Relaxed structures: TiFeSb

Films of TiFeSb with (110) faces were cut to different thicknesses. Each has the bulk's composition, and bare surfaces. The in-plane lattice was held at the bulk's, and all atoms relaxed.

The (110) surface of TiFeSb (F-43m), 4.2 Å film, spin-polarized, relaxed in PBEsol (GPAW):
6
Lattice="5.8744 0 0 0 4.1539 0 0 0 15.0764" pbc="T T F"
Sb 4.418 0 6.268
Fe 3.035 2.077 6.677
Ti 1.359 0 6.8
Ti 4.296 2.077 8.276
Fe 0.098 0 8.399
Sb 1.481 2.077 8.809

The (110) surface of TiFeSb (F-43m), 6.2 Å film, spin-polarized, relaxed in PBEsol (GPAW):
9
Lattice="5.8744 0 0 0 4.1539 0 0 0 17.1528" pbc="T T F"
Sb 4.444 0 6.433
Fe 2.959 2.077 6.54
Ti 1.456 0 6.689
Fe 0.065 0 8.576
Sb 1.422 2.077 8.576
Ti 4.295 2.077 8.576
Ti 1.456 0 10.464
Fe 2.959 2.077 10.613
Sb 4.444 0 10.72

The (110) surface of TiFeSb (F-43m), 8.3 Å film, spin-polarized, relaxed in PBEsol (GPAW):
12
Lattice="5.8744 0 0 0 4.1539 0 0 0 19.2291" pbc="T T F"
Sb 4.418 0 6.458
Fe 2.941 2.077 6.551
Ti 1.43 0 6.731
Fe 0.057 0 8.531
Ti 4.377 2.077 8.54
Sb 1.463 2.077 8.663
Sb 4.4 0 10.566
Ti 1.44 0 10.689
Fe 2.994 2.077 10.698
Ti 4.367 2.077 12.498
Fe 0.004 0 12.678
Sb 1.48 2.077 12.771

The (110) surface of TiFeSb (F-43m), 10.4 Å film, spin-polarized, relaxed in PBEsol (GPAW):
15
Lattice="5.8744 0 0 0 4.1539 0 0 0 21.3055" pbc="T T F"
Sb 4.389 0 6.491
Fe 2.924 2.077 6.53
Ti 1.416 0 6.734
Fe 0.048 0 8.526
Ti 4.361 2.077 8.567
Sb 1.454 2.077 8.67
Ti 1.541 0 10.653
Sb 4.454 0 10.653
Fe 3.004 2.077 10.653
Sb 1.454 2.077 12.636
Ti 4.361 2.077 12.739
Fe 0.048 0 12.779
Ti 1.416 0 14.572
Sb 4.389 0 14.815
Fe 2.924 2.077 14.775
